Computed properties of BaLaNiBiO6 (Cm)

The starting structure is a calculated one from the Alexandria database (agm002175072).

How was it computed?
VASP relaxed the cell in PBEsol, with PBE PAW potentials (O, Ni, Ba_sv_GW, La, Bi_d), a 520 eV cutoff, Gaussian smearing of 0.02 eV, at least 30 steps in each loop of a response to a field. A copy was also relaxed with the machine-learned potential CHGNet 0.3.0.

Computing times, on virtual CPUs of a shared AMD EPYC server
Method | k-points | One run
PBEsol (VASP) | 6×6×6 | not given
r2SCAN (VASP) | 6×6×6 | not given
M08-SO (VASP) | 3×3×3 | not given
HSE06 (VASP) | 3×3×3 | not given
CHGNet 0.3.0 | n/a | under 1 s on 1 CPU
PBEsol+DMFT (w2dynamics) | 8×8×8 | 13 min on 8 CPUs
One run is the wall time to compute the 10-atom cell from scratch, at fixed geometry with those k-points, plus any analysis of its bands, orbitals and charges, which differs between methods. DMFT's k-points and times are for primitive cells, which can have fewer atoms, and one run covers its bands and all the iterations of its loop.

The properties listed below are for a state with no moment on Ni.

What does the calculation predict?
Property | PBEsol | CHGNet 0.3.0
Formation energy (eV/atom) | −2.021 | n/a
Volume per atom (Å³) | 13.49 | 14.50

It has no band gap in PBEsol. Dynamical mean-field theory (PBEsol+DMFT in w2dynamics; U = 8.9 eV and J = 0.93 eV on Ni d; a static U of 8 eV on O p; no 4f states) describes the paramagnet at 600 K. Such results depend on U and J, and some true Mott insulators stay metals. The paramagnet is a Fermi liquid. It has a mass enhancement of 1.5 and no large unscreened d moment.

What is known of its stability?
At 0 K, CHGNet 0.3.0 finds it unstable, with imaginary vibration at the zone centre (down to 134i cm⁻¹).

Where are the atoms?
data_BaLaNiBiO6
_symmetry_space_group_name_H-M 'Cm'
_symmetry_Int_Tables_number 8
_cell_length_a 9.841
_cell_length_b 5.721
_cell_length_c 5.805
_cell_angle_alpha 90
_cell_angle_beta 124.33
_cell_angle_gamma 90
loop_
_atom_site_label
_atom_site_fract_x
_atom_site_fract_y
_atom_site_fract_z
O1 0.517 0 0.9162
O2 0.9803 0 0.5258
O3 0.2072 0.2791 0.449
O4 0.2922 0.2487 0.078
Ni1 0.7509 0 0.2507
Ba1 0.0027 0 0.0025
La1 0.495 0 0.474
Bi1 0.2509 0 0.7473

La has 5 O at 2.45 to 2.52 Å; Ni has 6 O at 1.89 to 2.01 Å; Bi has 6 O at 2.21 to 2.23 Å.